Relaxed structures: Al7PSb6

A uniaxial stress strained Al7PSb6 along [100]. Positive strain is tensile. Indices refer to the conventional cell of the ordered crystal (I-4m2). The atoms and the rest of the lattice relaxed, so that the only stress is the imposed one.

Al7PSb6 (I-4m2), relaxed in N12 (VASP):
{"group": "I-4m2", "cell": {"a": 4.257, "c": 41.968}, "sites": [["Al", "2a", 0, 0, 0], ["Al", "4e", 0, 0, 0.1479], ["Al", "4e", 0, 0, 0.2785], ["Al", "4e", 0, 0, 0.4261], ["P", "2d", 0, 0.5, 0.75], ["Sb", "4f", 0, 0.5, 0.037], ["Sb", "4f", 0, 0.5, 0.1847], ["Sb", "4f", 0, 0.5, 0.6109]]}

Al7PSb6 (I-4m2), +0.5% uniaxial strain along [100], relaxed in HSE06 (VASP):
{"group": "Imm2", "cell": {"a": 4.291, "b": 4.313, "c": 42.349}, "sites": [["Al", "2b", 0, 0.5, 0.1475], ["Al", "2b", 0, 0.5, 0.279], ["Al", "2b", 0, 0.5, 0.4262], ["Al", "2b", 0, 0.5, 0.5737], ["Al", "2b", 0, 0.5, 0.7209], ["Al", "2b", 0, 0.5, 0.8524], ["Al", "2b", 0, 0.5, 0.9999], ["P", "2a", 0, 0, 0.25], ["Sb", "2a", 0, 0, 0.1107], ["Sb", "2a", 0, 0, 0.3894], ["Sb", "2a", 0, 0, 0.5369], ["Sb", "2a", 0, 0, 0.6844], ["Sb", "2a", 0, 0, 0.8158], ["Sb", "2a", 0, 0, 0.9632]]}

Al7PSb6 (I-4m2), +0.5% uniaxial strain along [100], relaxed in PBEsol (VASP):
{"group": "Imm2", "cell": {"a": 4.295, "b": 4.317, "c": 42.221}, "sites": [["Al", "2a", 0, 0, 0.1477], ["Al", "2a", 0, 0, 0.2786], ["Al", "2a", 0, 0, 0.426], ["Al", "2a", 0, 0, 0.5738], ["Al", "2a", 0, 0, 0.7212], ["Al", "2a", 0, 0, 0.8521], ["Al", "2a", 0, 0, 0.9999], ["P", "2b", 0, 0.5, 0.2501], ["Sb", "2b", 0, 0.5, 0.1109], ["Sb", "2b", 0, 0.5, 0.3892], ["Sb", "2b", 0, 0.5, 0.537], ["Sb", "2b", 0, 0.5, 0.6846], ["Sb", "2b", 0, 0.5, 0.8155], ["Sb", "2b", 0, 0.5, 0.9631]]}

Al7PSb6 (I-4m2), +0.5% uniaxial strain along [100], relaxed in r2SCAN (VASP):
{"group": "Imm2", "cell": {"a": 4.302, "b": 4.325, "c": 42.383}, "sites": [["Al", "2b", 0, 0.5, 0.1476], ["Al", "2b", 0, 0.5, 0.2789], ["Al", "2b", 0, 0.5, 0.4261], ["Al", "2b", 0, 0.5, 0.5738], ["Al", "2b", 0, 0.5, 0.721], ["Al", "2b", 0, 0.5, 0.8523], ["Al", "2b", 0, 0.5, 0.9999], ["P", "2a", 0, 0, 0.25], ["Sb", "2a", 0, 0, 0.1108], ["Sb", "2a", 0, 0, 0.3893], ["Sb", "2a", 0, 0, 0.537], ["Sb", "2a", 0, 0, 0.6844], ["Sb", "2a", 0, 0, 0.8157], ["Sb", "2a", 0, 0, 0.9631]]}

Al7PSb6 (I-4m2), +0.5% uniaxial strain along [100], relaxed in N12 (VASP):
{"group": "Imm2", "cell": {"a": 4.256, "b": 4.278, "c": 41.869}, "sites": [["Al", "2b", 0, 0.5, 0.1479], ["Al", "2b", 0, 0.5, 0.2785], ["Al", "2b", 0, 0.5, 0.426], ["Al", "2b", 0, 0.5, 0.5739], ["Al", "2b", 0, 0.5, 0.7215], ["Al", "2b", 0, 0.5, 0.852], ["Al", "2b", 0, 0.5, 0.9999], ["P", "2a", 0, 0, 0.2501], ["Sb", "2a", 0, 0, 0.111], ["Sb", "2a", 0, 0, 0.3891], ["Sb", "2a", 0, 0, 0.537], ["Sb", "2a", 0, 0, 0.6848], ["Sb", "2a", 0, 0, 0.8154], ["Sb", "2a", 0, 0, 0.9631]]}

Al7PSb6 (I-4m2), +1% uniaxial strain along [100], relaxed in HSE06 (VASP):
{"group": "Imm2", "cell": {"a": 4.29, "b": 4.335, "c": 42.251}, "sites": [["Al", "2a", 0, 0, 0.1475], ["Al", "2a", 0, 0, 0.2789], ["Al", "2a", 0, 0, 0.4261], ["Al", "2a", 0, 0, 0.5737], ["Al", "2a", 0, 0, 0.7209], ["Al", "2a", 0, 0, 0.8523], ["Al", "2a", 0, 0, 0.9999], ["P", "2b", 0, 0.5, 0.2501], ["Sb", "2b", 0, 0.5, 0.1108], ["Sb", "2b", 0, 0.5, 0.3894], ["Sb", "2b", 0, 0.5, 0.537], ["Sb", "2b", 0, 0.5, 0.6844], ["Sb", "2b", 0, 0.5, 0.8158], ["Sb", "2b", 0, 0.5, 0.9632]]}

Al7PSb6 (I-4m2), +1% uniaxial strain along [100], relaxed in PBEsol (VASP):
{"group": "Imm2", "cell": {"a": 4.294, "b": 4.339, "c": 42.114}, "sites": [["Al", "2a", 0, 0, 0.1477], ["Al", "2a", 0, 0, 0.2786], ["Al", "2a", 0, 0, 0.426], ["Al", "2a", 0, 0, 0.5738], ["Al", "2a", 0, 0, 0.7212], ["Al", "2a", 0, 0, 0.8521], ["Al", "2a", 0, 0, 0.9999], ["P", "2b", 0, 0.5, 0.2501], ["Sb", "2b", 0, 0.5, 0.111], ["Sb", "2b", 0, 0.5, 0.3893], ["Sb", "2b", 0, 0.5, 0.5371], ["Sb", "2b", 0, 0.5, 0.6847], ["Sb", "2b", 0, 0.5, 0.8155], ["Sb", "2b", 0, 0.5, 0.9632]]}

Al7PSb6 (I-4m2), +1% uniaxial strain along [100], relaxed in r2SCAN (VASP):
{"group": "Imm2", "cell": {"a": 4.301, "b": 4.346, "c": 42.283}, "sites": [["Al", "2b", 0, 0.5, 0.1475], ["Al", "2b", 0, 0.5, 0.2788], ["Al", "2b", 0, 0.5, 0.4261], ["Al", "2b", 0, 0.5, 0.5737], ["Al", "2b", 0, 0.5, 0.721], ["Al", "2b", 0, 0.5, 0.8522], ["Al", "2b", 0, 0.5, 0.9999], ["P", "2a", 0, 0, 0.2501], ["Sb", "2a", 0, 0, 0.1108], ["Sb", "2a", 0, 0, 0.3894], ["Sb", "2a", 0, 0, 0.537], ["Sb", "2a", 0, 0, 0.6845], ["Sb", "2a", 0, 0, 0.8157], ["Sb", "2a", 0, 0, 0.9632]]}

Al7PSb6 (I-4m2), +1% uniaxial strain along [100], relaxed in N12 (VASP):
{"group": "Imm2", "cell": {"a": 4.255, "b": 4.3, "c": 41.769}, "sites": [["Al", "2a", 0, 0, 0.1479], ["Al", "2a", 0, 0, 0.2784], ["Al", "2a", 0, 0, 0.4259], ["Al", "2a", 0, 0, 0.5738], ["Al", "2a", 0, 0, 0.7214], ["Al", "2a", 0, 0, 0.8519], ["Al", "2a", 0, 0, 0.9999], ["P", "2b", 0, 0.5, 0.2501], ["Sb", "2b", 0, 0.5, 0.1111], ["Sb", "2b", 0, 0.5, 0.3892], ["Sb", "2b", 0, 0.5, 0.5371], ["Sb", "2b", 0, 0.5, 0.6849], ["Sb", "2b", 0, 0.5, 0.8154], ["Sb", "2b", 0, 0.5, 0.9631]]}

Al7PSb6 (I-4m2), +1.5% uniaxial strain along [100], relaxed in HSE06 (VASP):
{"group": "Imm2", "cell": {"a": 4.289, "b": 4.356, "c": 42.151}, "sites": [["Al", "2a", 0, 0, 0.1474], ["Al", "2a", 0, 0, 0.2788], ["Al", "2a", 0, 0, 0.426], ["Al", "2a", 0, 0, 0.5736], ["Al", "2a", 0, 0, 0.7209], ["Al", "2a", 0, 0, 0.8522], ["Al", "2a", 0, 0, 0.9998], ["P", "2b", 0, 0.5, 0.2501], ["Sb", "2b", 0, 0.5, 0.1109], ["Sb", "2b", 0, 0.5, 0.3895], ["Sb", "2b", 0, 0.5, 0.5371], ["Sb", "2b", 0, 0.5, 0.6845], ["Sb", "2b", 0, 0.5, 0.8158], ["Sb", "2b", 0, 0.5, 0.9633]]}

Al7PSb6 (I-4m2), +1.5% uniaxial strain along [100], relaxed in PBEsol (VASP):
{"group": "Imm2", "cell": {"a": 4.293, "b": 4.36, "c": 42.004}, "sites": [["Al", "2b", 0, 0.5, 0.1477], ["Al", "2b", 0, 0.5, 0.2785], ["Al", "2b", 0, 0.5, 0.4259], ["Al", "2b", 0, 0.5, 0.5737], ["Al", "2b", 0, 0.5, 0.7212], ["Al", "2b", 0, 0.5, 0.852], ["Al", "2b", 0, 0.5, 0.9998], ["P", "2a", 0, 0, 0.2502], ["Sb", "2a", 0, 0, 0.1111], ["Sb", "2a", 0, 0, 0.3893], ["Sb", "2a", 0, 0, 0.5371], ["Sb", "2a", 0, 0, 0.6848], ["Sb", "2a", 0, 0, 0.8155], ["Sb", "2a", 0, 0, 0.9632]]}

Al7PSb6 (I-4m2), +1.5% uniaxial strain along [100], relaxed in r2SCAN (VASP):
{"group": "Imm2", "cell": {"a": 4.3, "b": 4.368, "c": 42.183}, "sites": [["Al", "2a", 0, 0, 0.1475], ["Al", "2a", 0, 0, 0.2787], ["Al", "2a", 0, 0, 0.426], ["Al", "2a", 0, 0, 0.5737], ["Al", "2a", 0, 0, 0.721], ["Al", "2a", 0, 0, 0.8521], ["Al", "2a", 0, 0, 0.9998], ["P", "2b", 0, 0.5, 0.2501], ["Sb", "2b", 0, 0.5, 0.1109], ["Sb", "2b", 0, 0.5, 0.3894], ["Sb", "2b", 0, 0.5, 0.5371], ["Sb", "2b", 0, 0.5, 0.6846], ["Sb", "2b", 0, 0.5, 0.8157], ["Sb", "2b", 0, 0.5, 0.9632]]}

Al7PSb6 (I-4m2), +1.5% uniaxial strain along [100], relaxed in N12 (VASP):
{"group": "Imm2", "cell": {"a": 4.254, "b": 4.321, "c": 41.668}, "sites": [["Al", "2b", 0, 0.5, 0.1478], ["Al", "2b", 0, 0.5, 0.2783], ["Al", "2b", 0, 0.5, 0.4259], ["Al", "2b", 0, 0.5, 0.5738], ["Al", "2b", 0, 0.5, 0.7214], ["Al", "2b", 0, 0.5, 0.8518], ["Al", "2b", 0, 0.5, 0.9998], ["P", "2a", 0, 0, 0.2502], ["Sb", "2a", 0, 0, 0.1111], ["Sb", "2a", 0, 0, 0.3892], ["Sb", "2a", 0, 0, 0.5371], ["Sb", "2a", 0, 0, 0.685], ["Sb", "2a", 0, 0, 0.8154], ["Sb", "2a", 0, 0, 0.9632]]}

Al7PSb6 (I-4m2), +1.5% uniaxial strain along [100], other dimensions held, relaxed in HSE06 (VASP):
{"group": "Imm2", "cell": {"a": 4.292, "b": 4.356, "c": 42.441}, "sites": [["Al", "2b", 0, 0.5, 0.1474], ["Al", "2b", 0, 0.5, 0.2789], ["Al", "2b", 0, 0.5, 0.4261], ["Al", "2b", 0, 0.5, 0.5736], ["Al", "2b", 0, 0.5, 0.7208], ["Al", "2b", 0, 0.5, 0.8523], ["Al", "2b", 0, 0.5, 0.9998], ["P", "2a", 0, 0, 0.2501], ["Sb", "2a", 0, 0, 0.1108], ["Sb", "2a", 0, 0, 0.3895], ["Sb", "2a", 0, 0, 0.537], ["Sb", "2a", 0, 0, 0.6844], ["Sb", "2a", 0, 0, 0.8159], ["Sb", "2a", 0, 0, 0.9633]]}

Al7PSb6 (I-4m2), +1.5% uniaxial strain along [100], other dimensions held, relaxed in PBEsol (VASP):
{"group": "Imm2", "cell": {"a": 4.296, "b": 4.36, "c": 42.327}, "sites": [["Al", "2b", 0, 0.5, 0.1476], ["Al", "2b", 0, 0.5, 0.2786], ["Al", "2b", 0, 0.5, 0.4259], ["Al", "2b", 0, 0.5, 0.5737], ["Al", "2b", 0, 0.5, 0.7211], ["Al", "2b", 0, 0.5, 0.852], ["Al", "2b", 0, 0.5, 0.9998], ["P", "2a", 0, 0, 0.2501], ["Sb", "2a", 0, 0, 0.111], ["Sb", "2a", 0, 0, 0.3893], ["Sb", "2a", 0, 0, 0.5371], ["Sb", "2a", 0, 0, 0.6847], ["Sb", "2a", 0, 0, 0.8156], ["Sb", "2a", 0, 0, 0.9632]]}

Al7PSb6 (I-4m2), +1.5% uniaxial strain along [100], other dimensions held, relaxed in r2SCAN (VASP):
{"group": "Imm2", "cell": {"a": 4.303, "b": 4.368, "c": 42.482}, "sites": [["Al", "2a", 0, 0, 0.1475], ["Al", "2a", 0, 0, 0.2788], ["Al", "2a", 0, 0, 0.426], ["Al", "2a", 0, 0, 0.5737], ["Al", "2a", 0, 0, 0.7209], ["Al", "2a", 0, 0, 0.8522], ["Al", "2a", 0, 0, 0.9998], ["P", "2b", 0, 0.5, 0.2501], ["Sb", "2b", 0, 0.5, 0.1109], ["Sb", "2b", 0, 0.5, 0.3894], ["Sb", "2b", 0, 0.5, 0.5371], ["Sb", "2b", 0, 0.5, 0.6845], ["Sb", "2b", 0, 0.5, 0.8158], ["Sb", "2b", 0, 0.5, 0.9632]]}

Al7PSb6 (I-4m2), +1.5% uniaxial strain along [100], other dimensions held, relaxed in N12 (VASP):
{"group": "Imm2", "cell": {"a": 4.257, "b": 4.321, "c": 41.969}, "sites": [["Al", "2a", 0, 0, 0.1478], ["Al", "2a", 0, 0, 0.2784], ["Al", "2a", 0, 0, 0.4259], ["Al", "2a", 0, 0, 0.5738], ["Al", "2a", 0, 0, 0.7213], ["Al", "2a", 0, 0, 0.8519], ["Al", "2a", 0, 0, 0.9998], ["P", "2b", 0, 0.5, 0.2502], ["Sb", "2b", 0, 0.5, 0.1111], ["Sb", "2b", 0, 0.5, 0.3892], ["Sb", "2b", 0, 0.5, 0.5371], ["Sb", "2b", 0, 0.5, 0.6849], ["Sb", "2b", 0, 0.5, 0.8155], ["Sb", "2b", 0, 0.5, 0.9632]]}
